Relaxed structures: Ba2FeTaO6

The amount of N in Ba2FeTaO6 was varied, by putting it in place of one O atom (next to 1 Fe and 1 Ta) in cells of 20 and 10 atoms. In each cell the atoms and the lattice relaxed.

N substituting for O (next to 1 Fe and 1 Ta) in Ba2FeTaO6 (P4/mmm), 8.33% N, spin-polarized, relaxed in PBEsol (VASP):
20
Lattice="0 5.6858 0 5.6858 0 0.0113 -2.8269 -2.8429 -8.0368" pbc="T T T"
Ba 0.049 0 -7.894
Ba 2.892 2.843 -7.889
Fe 2.888 0 -6.072
O -1.338 -1.46 -6.041
O 1.428 -1.46 -6.035
O -1.338 1.46 -6.041
O 1.428 1.46 -6.035
Fe 0.045 2.843 -5.941
Ba 0.041 0 -4.203
Ba 2.884 2.843 -4.197
N 0.041 2.843 -4.08
O 2.884 0 -3.982
Ta 0.037 2.843 -2.126
Ta 2.88 0 -2.007
O 1.463 1.417 -2.019
O 4.297 1.417 -2.013
O 1.463 4.269 -2.019
O 4.297 4.269 -2.013
O 0.033 2.843 -0.066
O 2.876 0 -0.044

N substituting for O (next to 1 Fe and 1 Ta) in Ba2FeTaO6 (P4/mmm), 16.7% N, spin-polarized, relaxed in PBEsol (VASP):
10
Lattice="2.8545 -2.8545 0.0057 2.8545 2.8545 0.0057 -0.0158 0 7.9138" pbc="T T T"
Ba 0.033 0 0.14
O 1.456 -1.427 1.955
O 1.456 1.427 1.955
Fe 2.883 0 2.073
Ba 0.025 0 3.78
N 2.88 0 3.873
O 1.448 -1.427 5.918
Ta 2.876 0 5.886
O 1.448 1.427 5.918
O 2.872 0 7.877
